Relaxed structures: MgHfZr2

Hydrostatic pressure was applied to MgHfZr2. The atoms and the lattice relaxed at each pressure.

MgHfZr2 (Pmm2), at 2 GPa, relaxed in PBEsol (VASP):
{"group": "Pmm2", "cell": {"a": 3.041, "b": 5.138, "c": 5.469}, "sites": [["Hf", "1b", 0, 0.5, 0.6615], ["Mg", "1d", 0.5, 0.5, 0.1714], ["Zr", "1a", 0, 0, 0.993], ["Zr", "1c", 0.5, 0, 0.5074]]}

MgHfZr2 (Pmm2), at 4 GPa, relaxed in PBEsol (VASP):
{"group": "Pmm2", "cell": {"a": 3.02, "b": 5.102, "c": 5.428}, "sites": [["Hf", "1b", 0, 0.5, 0.6613], ["Mg", "1d", 0.5, 0.5, 0.1708], ["Zr", "1a", 0, 0, 0.9945], ["Zr", "1c", 0.5, 0, 0.5067]]}

MgHfZr2 (Pmm2), at 6 GPa, relaxed in PBEsol (VASP):
{"group": "Pmm2", "cell": {"a": 3.0, "b": 5.07, "c": 5.391}, "sites": [["Hf", "1b", 0, 0.5, 0.6612], ["Mg", "1d", 0.5, 0.5, 0.1705], ["Zr", "1a", 0, 0, 0.9955], ["Zr", "1c", 0.5, 0, 0.5061]]}

MgHfZr2 (Pmm2), at 8 GPa, relaxed in PBEsol (VASP):
{"group": "Pmm2", "cell": {"a": 2.983, "b": 5.038, "c": 5.356}, "sites": [["Hf", "1b", 0, 0.5, 0.661], ["Mg", "1d", 0.5, 0.5, 0.1699], ["Zr", "1a", 0, 0, 0.9967], ["Zr", "1c", 0.5, 0, 0.5057]]}
